Relaxed structures: GeSi5

In GeSi5, every Ge atom was replaced by C or Sn. Each began in the structure of GeSi5, and the atoms and the lattice relaxed within its symmetry.

GeSi5 (I-4m2), relaxed in PBEsol (VASP):
{"group": "I-4m2", "cell": {"a": 3.868, "c": 16.402}, "sites": [["Ge", "2a", 0, 0, 0], ["Si", "2d", 0, 0.5, 0.75], ["Si", "4e", 0, 0, 0.3325], ["Si", "4f", 0, 0.5, 0.0855]]}

GeSi5 (I-4m2), relaxed in SCAN (VASP):
{"group": "I-4m2", "cell": {"a": 3.866, "c": 16.391}, "sites": [["Ge", "2a", 0, 0, 0], ["Si", "2d", 0, 0.5, 0.75], ["Si", "4e", 0, 0, 0.3324], ["Si", "4f", 0, 0.5, 0.0858]]}

GeSi5 (I-4m2), relaxed in LDA (CP2K):
{"group": "I-4m2", "cell": {"a": 3.833, "c": 16.252}, "sites": [["Ge", "2a", 0, 0, 0], ["Si", "2d", 0, 0.5, 0.75], ["Si", "4e", 0, 0, 0.3326], ["Si", "4f", 0, 0.5, 0.0852]]}

CSi5 (I-4m2), relaxed in PBEsol (VASP):
{"group": "I-4m2", "cell": {"a": 3.569, "c": 15.408}, "sites": [["C", "2a", 0, 0, 0], ["Si", "2d", 0, 0.5, 0.75], ["Si", "4e", 0, 0, 0.3426], ["Si", "4f", 0, 0.5, 0.0635]]}

CSi5 (I-4m2), relaxed in PBE (GPAW):
{"group": "I-4m2", "cell": {"a": 3.6, "c": 15.518}, "sites": [["C", "2a", 0, 0, 0], ["Si", "2d", 0, 0.5, 0.75], ["Si", "4e", 0, 0, 0.3423], ["Si", "4f", 0, 0.5, 0.0644]]}

CSi5 (I-4m2), relaxed in SCAN (VASP):
{"group": "I-4m2", "cell": {"a": 3.574, "c": 15.393}, "sites": [["C", "2a", 0, 0, 0], ["Si", "2d", 0, 0.5, 0.75], ["Si", "4e", 0, 0, 0.3421], ["Si", "4f", 0, 0.5, 0.065]]}

CSi5 (I-4m2), relaxed in LDA (CP2K):
{"group": "I-4m2", "cell": {"a": 3.538, "c": 15.283}, "sites": [["C", "2a", 0, 0, 0], ["Si", "2d", 0, 0.5, 0.75], ["Si", "4e", 0, 0, 0.3424], ["Si", "4f", 0, 0.5, 0.0641]]}

SnSi5 (I-4m2), relaxed in PBE (GPAW):
{"group": "I-4m2", "cell": {"a": 3.999, "c": 17.048}, "sites": [["Si", "2d", 0, 0.5, 0.75], ["Si", "4e", 0, 0, 0.3283], ["Si", "4f", 0, 0.5, 0.0945], ["Sn", "2a", 0, 0, 0]]}

SnSi5 (I-4m2), relaxed in SCAN (VASP):
{"group": "I-4m2", "cell": {"a": 3.964, "c": 16.924}, "sites": [["Si", "2d", 0, 0.5, 0.75], ["Si", "4e", 0, 0, 0.3282], ["Si", "4f", 0, 0.5, 0.0949], ["Sn", "2a", 0, 0, 0]]}

SnSi5 (I-4m2), relaxed in LDA (CP2K):
{"group": "I-4m2", "cell": {"a": 3.93, "c": 16.697}, "sites": [["Si", "2d", 0, 0.5, 0.75], ["Si", "4e", 0, 0, 0.3287], ["Si", "4f", 0, 0.5, 0.0936], ["Sn", "2a", 0, 0, 0]]}

SnSi5 (I-4m2), held on the lattice of GeSi5, relaxed in PBEsol (VASP):
{"group": "I-4m2", "cell": {"a": 3.872, "c": 16.371}, "sites": [["Si", "2d", 0, 0.5, 0.75], ["Si", "4e", 0, 0, 0.3282], ["Si", "4f", 0, 0.5, 0.0949], ["Sn", "2a", 0, 0, 0]]}

SnSi5 (I-4m2), held on the lattice of GeSi5, relaxed in PBE (GPAW):
{"group": "I-4m2", "cell": {"a": 3.907, "c": 16.528}, "sites": [["Si", "2d", 0, 0.5, 0.75], ["Si", "4e", 0, 0, 0.3281], ["Si", "4f", 0, 0.5, 0.095], ["Sn", "2a", 0, 0, 0]]}

SnSi5 (I-4m2), held on the lattice of GeSi5, relaxed in SCAN (VASP):
{"group": "I-4m2", "cell": {"a": 3.868, "c": 16.369}, "sites": [["Si", "2d", 0, 0.5, 0.75], ["Si", "4e", 0, 0, 0.3281], ["Si", "4f", 0, 0.5, 0.0953], ["Sn", "2a", 0, 0, 0]]}

SnSi5 (I-4m2), held on the lattice of GeSi5, relaxed in LDA (CP2K):
{"group": "I-4m2", "cell": {"a": 3.837, "c": 16.222}, "sites": [["Si", "2d", 0, 0.5, 0.75], ["Si", "4e", 0, 0, 0.3285], ["Si", "4f", 0, 0.5, 0.094], ["Sn", "2a", 0, 0, 0]]}
